Relaxed structures: PdF2

In PdF2, every F atom was replaced by H, Cl or Br. Each began in the structure of PdF2, and the atoms and the lattice relaxed within its symmetry.

PdF2 (Pa-3), relaxed in r2SCAN (GPAW):
{"group": "Pa-3", "cell": {"a": 5.313}, "sites": [["F", "8c", 0.1585, 0.6585, 0.8415], ["Pd", "4a", 0, 0, 0]]}

PdF2 (Pa-3), relaxed in HSE06 (our DFT code):
{"group": "Pa-3", "cell": {"a": 5.299}, "sites": [["F", "8c", 0.1589, 0.6589, 0.8411], ["Pd", "4a", 0, 0, 0]]}

PdH2 (Fm-3m), relaxed in PBEsol (our DFT code):
{"group": "Fm-3m", "cell": {"a": 4.41}, "sites": [["H", "8c", 0.25, 0.25, 0.25], ["Pd", "4a", 0, 0, 0]]}

PdH2 (Fm-3m), relaxed in r2SCAN (GPAW):
{"group": "Fm-3m", "cell": {"a": 4.45}, "sites": [["H", "8c", 0.25, 0.25, 0.25], ["Pd", "4a", 0, 0, 0]]}

PdH2 (Fm-3m), relaxed in HISS (our DFT code):
{"group": "Fm-3m", "cell": {"a": 4.409}, "sites": [["H", "8c", 0.25, 0.25, 0.25], ["Pd", "4a", 0, 0, 0]]}

PdH2 (Fm-3m), relaxed in HSE06 (our DFT code):
{"group": "Fm-3m", "cell": {"a": 4.42}, "sites": [["H", "8c", 0.25, 0.25, 0.25], ["Pd", "4a", 0, 0, 0]]}

PdCl2 (Pa-3), unstable to distortion according to a learned potential, relaxed in PBEsol (our DFT code):
{"group": "Pa-3", "cell": {"a": 6.057}, "sites": [["Cl", "8c", 0.1559, 0.6559, 0.8441], ["Pd", "4a", 0, 0, 0]]}

PdCl2 (Pa-3), unstable to distortion according to a learned potential, relaxed in r2SCAN (GPAW):
{"group": "Pa-3", "cell": {"a": 6.156}, "sites": [["Cl", "8c", 0.1559, 0.6559, 0.8441], ["Pd", "4a", 0, 0, 0]]}

PdCl2 (Pa-3), unstable to distortion according to a learned potential, relaxed in HISS (our DFT code):
{"group": "Pa-3", "cell": {"a": 6.103}, "sites": [["Cl", "8c", 0.156, 0.656, 0.844], ["Pd", "4a", 0, 0, 0]]}

PdCl2 (Pa-3), unstable to distortion according to a learned potential, relaxed in HSE06 (our DFT code):
{"group": "Pa-3", "cell": {"a": 6.127}, "sites": [["Cl", "8c", 0.1564, 0.6564, 0.8436], ["Pd", "4a", 0, 0, 0]]}

PdBr2 (Pa-3), relaxed in PBEsol (our DFT code):
{"group": "Pa-3", "cell": {"a": 6.385}, "sites": [["Br", "8c", 0.1559, 0.6559, 0.8441], ["Pd", "4a", 0, 0, 0]]}

PdBr2 (Pa-3), relaxed in r2SCAN (GPAW):
{"group": "Pa-3", "cell": {"a": 6.504}, "sites": [["Br", "8c", 0.156, 0.656, 0.844], ["Pd", "4a", 0, 0, 0]]}

PdBr2 (Pa-3), relaxed in HISS (our DFT code):
{"group": "Pa-3", "cell": {"a": 6.433}, "sites": [["Br", "8c", 0.1563, 0.6563, 0.8437], ["Pd", "4a", 0, 0, 0]]}

PdBr2 (Pa-3), relaxed in HSE06 (our DFT code):
{"group": "Pa-3", "cell": {"a": 6.456}, "sites": [["Br", "8c", 0.1566, 0.6566, 0.8434], ["Pd", "4a", 0, 0, 0]]}
